Computed properties of WSnS3Te (P3m1)

WSnS3Te was modelled from WMoS3Te (P3m1; itself made from MoS2 by substitution) by replacing Mo by Sn.

Method
GPAW relaxed the cell in PBE+D3(BJ), with GPAW's PBE PAW data sets, plane waves to 550 eV, Gaussian smearing of 0.1 eV, D3(BJ) dispersion.

Computing times, on virtual CPUs of a shared server
Method | k-points | One run
PBE+D3(BJ) (GPAW) | 14×14×3 | 2.7 min on 2 CPUs
r2SCAN+rVV10 (VASP) | 14×14×3 | not given
One run is the wall time to compute the 6-atom cell from scratch, at fixed geometry with those k-points, plus any analysis of its bands, orbitals and charges, which differs between methods.

A machine-learned potential finds that this structure, once disturbed, distorts and gains at least 113 meV per atom. The density of states is a broadened average over interpolated bands, and can be 20% or more from the value at the Fermi level itself. The formation energy's elemental references include the S8 molecule.

Structure
Trigonal, P3m1 (No. 156), with a = 3.453 Å, c = 12.221 Å
S 1c (2/3, 1/3, 0.6106), 1b (1/3, 2/3, 0.3850), 1c (2/3, 1/3, 0.8780)
Sn 1b (1/3, 2/3, 0.7431)
Te 1b (1/3, 2/3, 0.1151)
W 1c (2/3, 1/3, 0.2682)

Properties
Method | Formation energy (eV/atom) | Volume per atom (Å³) | Density of states at E_F (states/eV per atom)
PBE+D3(BJ) | −0.340 | 21.03 | 0.14

It has no band gap in PBE+D3(BJ), and the states at the Fermi level are mainly S p, W d and Sn s.